Relaxed structures: WMoGeSi3

In WMoGeSi3, every Ge atom was replaced by Ti, Pd or Pt. Each began in the structure of WMoGeSi3, and the atoms and the lattice relaxed within its symmetry.

WMoTiSi3 (Amm2), relaxed in PBEsol (VASP):
{"group": "Amm2", "cell": {"a": 4.531, "b": 4.566, "c": 8.169}, "sites": [["Mo", "2b", 0.5, 0, 0.4985], ["Si", "2a", 0, 0, 0.3421], ["Si", "2b", 0.5, 0, 0.164], ["Si", "2b", 0.5, 0, 0.8349], ["Ti", "2a", 0, 0, 0.6679], ["W", "2a", 0, 0, 0.9926]]}

WMoPdSi3 (Amm2), relaxed in PBEsol (VASP):
{"group": "Amm2", "cell": {"a": 4.502, "b": 4.494, "c": 8.268}, "sites": [["Mo", "2b", 0.5, 0, 0.5162], ["Pd", "2a", 0, 0, 0.3156], ["Si", "2a", 0, 0, 0.6628], ["Si", "2b", 0.5, 0, 0.1715], ["Si", "2b", 0.5, 0, 0.8417], ["W", "2a", 0, 0, 0.9922]]}

WMoPtSi3 (Amm2), relaxed in PBEsol (VASP):
{"group": "Amm2", "cell": {"a": 4.503, "b": 4.503, "c": 8.316}, "sites": [["Mo", "2b", 0.5, 0, 0.5178], ["Pt", "2a", 0, 0, 0.3135], ["Si", "2a", 0, 0, 0.6641], ["Si", "2b", 0.5, 0, 0.1724], ["Si", "2b", 0.5, 0, 0.8414], ["W", "2a", 0, 0, 0.9908]]}

WMoPtSi3 (Amm2), held on the lattice of WMoGeSi3, relaxed in r2SCAN (VASP):
{"group": "Amm2", "cell": {"a": 4.576, "b": 4.582, "c": 7.908}, "sites": [["Mo", "2b", 0.5, 0, 0.4877], ["Pt", "2a", 0, 0, 0.6801], ["Si", "2a", 0, 0, 0.3358], ["Si", "2b", 0.5, 0, 0.1597], ["Si", "2b", 0.5, 0, 0.8298], ["W", "2a", 0, 0, 0.0068]]}

WMoPtSi3 (Amm2), held on the lattice of WMoGeSi3, relaxed in PBEsol (VASP):
{"group": "Amm2", "cell": {"a": 4.558, "b": 4.564, "c": 7.914}, "sites": [["Mo", "2b", 0.5, 0, 0.4883], ["Pt", "2a", 0, 0, 0.6799], ["Si", "2a", 0, 0, 0.336], ["Si", "2b", 0.5, 0, 0.1603], ["Si", "2b", 0.5, 0, 0.8289], ["W", "2a", 0, 0, 0.0066]]}
